Relaxed structures: PtCuAl6

In PtCuAl6, one Al atom in 24 (site 1 of 3) was replaced by Ga or In. All runs used one cell of 32 atoms, in which the atoms and the lattice relaxed.

Ga substituting for Al (site 1 of 3) in PtCuAl6 (P4/mmm), 1 in 24, relaxed in r2SCAN (VASP):
{"group": "I4/mmm", "cell": {"a": 7.907, "c": 15.277}, "sites": [["Al", "2b", 0, 0, 0.5], ["Al", "4c", 0, 0.5, 0], ["Al", "8h", 0.2497, 0.2497, 0.5], ["Al", "16n", 0, 0.2496, 0.3639], ["Al", "16n", 0, 0.2511, 0.1364], ["Cu", "8f", 0.25, 0.25, 0.25], ["Ga", "2a", 0, 0, 0], ["Pt", "4d", 0, 0.5, 0.25], ["Pt", "4e", 0, 0, 0.2489]]}

Ga substituting for Al (site 1 of 3) in PtCuAl6 (P4/mmm), 1 in 24, relaxed in PBEsol (VASP):
{"group": "I4/mmm", "cell": {"a": 7.938, "c": 15.269}, "sites": [["Al", "2b", 0, 0, 0.5], ["Al", "4c", 0, 0.5, 0], ["Al", "8h", 0.2498, 0.2498, 0.5], ["Al", "16n", 0, 0.2497, 0.3629], ["Al", "16n", 0, 0.2509, 0.1373], ["Cu", "8f", 0.25, 0.25, 0.25], ["Ga", "2a", 0, 0, 0], ["Pt", "4d", 0, 0.5, 0.25], ["Pt", "4e", 0, 0, 0.249]]}

In substituting for Al (site 1 of 3) in PtCuAl6 (P4/mmm), 1 in 24, relaxed in r2SCAN (VASP):
{"group": "I4/mmm", "cell": {"a": 7.951, "c": 15.377}, "sites": [["Al", "2b", 0, 0, 0.5], ["Al", "4c", 0, 0.5, 0], ["Al", "8h", 0.2434, 0.2434, 0.5], ["Al", "16n", 0, 0.2494, 0.3632], ["Al", "16n", 0, 0.2538, 0.1393], ["Cu", "8f", 0.25, 0.25, 0.25], ["In", "2a", 0, 0, 0], ["Pt", "4d", 0, 0.5, 0.25], ["Pt", "4e", 0, 0, 0.2503]]}

In substituting for Al (site 1 of 3) in PtCuAl6 (P4/mmm), 1 in 24, relaxed in PBEsol (VASP):
{"group": "I4/mmm", "cell": {"a": 7.978, "c": 15.377}, "sites": [["Al", "2b", 0, 0, 0.5], ["Al", "4c", 0, 0.5, 0], ["Al", "8h", 0.2435, 0.2435, 0.5], ["Al", "16n", 0, 0.2496, 0.3622], ["Al", "16n", 0, 0.2533, 0.1401], ["Cu", "8f", 0.25, 0.25, 0.25], ["In", "2a", 0, 0, 0], ["Pt", "4d", 0, 0.5, 0.25], ["Pt", "4e", 0, 0, 0.2504]]}
